Relaxed structures: Nb2VCN2

One point defect at a time was put into Nb2VCN2: C vacancy; Nb-on-V antisite. The perfect cell has 30 atoms. Its lattice was held, and the atoms relaxed.

A neutral C vacancy in Nb2VCN2 (I4/mmm), 30-atom cell, relaxed in r2SCAN (VASP):
{"group": "I4/m", "cell": {"a": 6.845, "c": 13.326}, "sites": [["C", "8h", 0.0949, 0.302, 0.5], ["N", "4e", 0, 0, 0.3298], ["N", "16i", 0.0971, 0.301, 0.1649], ["Nb", "4e", 0, 0, 0.1458], ["Nb", "16i", 0.1042, 0.2967, 0.3484], ["V", "2b", 0, 0, 0.5], ["V", "8h", 0.0967, 0.2831, 0]]}

A neutral C vacancy in Nb2VCN2 (I4/mmm), 30-atom cell, relaxed in PBEsol (Quantum ESPRESSO):
{"group": "I4/m", "cell": {"a": 6.81, "c": 13.101}, "sites": [["C", "8h", 0.0994, 0.2995, 0.5], ["N", "4e", 0, 0, 0.3288], ["N", "16i", 0.0998, 0.2989, 0.1634], ["Nb", "4e", 0, 0, 0.1497], ["Nb", "16i", 0.1002, 0.3005, 0.3439], ["V", "2b", 0, 0, 0.5], ["V", "8h", 0.0998, 0.3032, 0]]}

A neutral Nb-on-V antisite in Nb2VCN2 (I4/mmm), 30-atom cell, relaxed in r2SCAN (VASP):
{"group": "I4/m", "cell": {"a": 6.845, "c": 13.326}, "sites": [["C", "2b", 0, 0, 0.5], ["C", "8h", 0.1058, 0.3054, 0], ["N", "4e", 0, 0, 0.1692], ["N", "16i", 0.1023, 0.2982, 0.3329], ["Nb", "2a", 0, 0, 0], ["Nb", "4e", 0, 0, 0.3481], ["Nb", "16i", 0.0988, 0.3049, 0.1532], ["V", "8h", 0.0969, 0.3059, 0.5]]}

A neutral Nb-on-V antisite in Nb2VCN2 (I4/mmm), 30-atom cell, relaxed in PBEsol (Quantum ESPRESSO):
{"group": "I4/m", "cell": {"a": 6.81, "c": 13.101}, "sites": [["C", "2b", 0, 0, 0.5], ["C", "8h", 0.103, 0.3064, 0], ["N", "4e", 0, 0, 0.1677], ["N", "16i", 0.1037, 0.2962, 0.3374], ["Nb", "2a", 0, 0, 0], ["Nb", "4e", 0, 0, 0.3422], ["Nb", "16i", 0.098, 0.3068, 0.1602], ["V", "8h", 0.0936, 0.3022, 0.5]]}
